Relaxed structures: Cs2LiBiCl6

In Cs2LiBiCl6, one Bi atom in 4 was replaced by Zr or Pb. All runs used one cell of 40 atoms, in which the atoms and the lattice relaxed.

Zr substituting for Bi in Cs2LiBiCl6 (Fm-3m), 1 in 4, spin-polarized, relaxed in r2SCAN (VASP):
{"group": "Pm-3m", "cell": {"a": 10.533}, "sites": [["Bi", "3d", 0, 0, 0.5], ["Cl", "6e", 0, 0, 0.244], ["Cl", "6f", 0.2567, 0.5, 0.5], ["Cl", "12h", 0, 0.2572, 0.5], ["Cs", "8g", 0.2519, 0.2519, 0.2519], ["Li", "1a", 0, 0, 0], ["Li", "3c", 0, 0.5, 0.5], ["Zr", "1b", 0.5, 0.5, 0.5]]}

Zr substituting for Bi in Cs2LiBiCl6 (Fm-3m), 1 in 4, spin-polarized, relaxed in PBEsol (GPAW):
{"group": "Pm-3m", "cell": {"a": 10.428}, "sites": [["Bi", "3d", 0, 0, 0.5], ["Cl", "6e", 0, 0, 0.2429], ["Cl", "6f", 0.2574, 0.5, 0.5], ["Cl", "12h", 0, 0.2582, 0.5], ["Cs", "8g", 0.2517, 0.2517, 0.2517], ["Li", "1a", 0, 0, 0], ["Li", "3c", 0, 0.5, 0.5], ["Zr", "1b", 0.5, 0.5, 0.5]]}

Pb substituting for Bi in Cs2LiBiCl6 (Fm-3m), 1 in 4, relaxed in r2SCAN (VASP):
{"group": "Pm-3m", "cell": {"a": 10.578}, "sites": [["Bi", "3d", 0, 0, 0.5], ["Cl", "6e", 0, 0, 0.2444], ["Cl", "6f", 0.2433, 0.5, 0.5], ["Cl", "12h", 0, 0.2557, 0.5], ["Cs", "8g", 0.2509, 0.2509, 0.2509], ["Li", "1a", 0, 0, 0], ["Li", "3c", 0, 0.5, 0.5], ["Pb", "1b", 0.5, 0.5, 0.5]]}

Pb substituting for Bi in Cs2LiBiCl6 (Fm-3m), 1 in 4, relaxed in PBEsol (GPAW):
{"group": "Pm-3m", "cell": {"a": 10.475}, "sites": [["Bi", "3d", 0, 0, 0.5], ["Cl", "6e", 0, 0, 0.2437], ["Cl", "6f", 0.2429, 0.5, 0.5], ["Cl", "12h", 0, 0.2564, 0.5], ["Cs", "8g", 0.2511, 0.2511, 0.2511], ["Li", "1a", 0, 0, 0], ["Li", "3c", 0, 0.5, 0.5], ["Pb", "1b", 0.5, 0.5, 0.5]]}
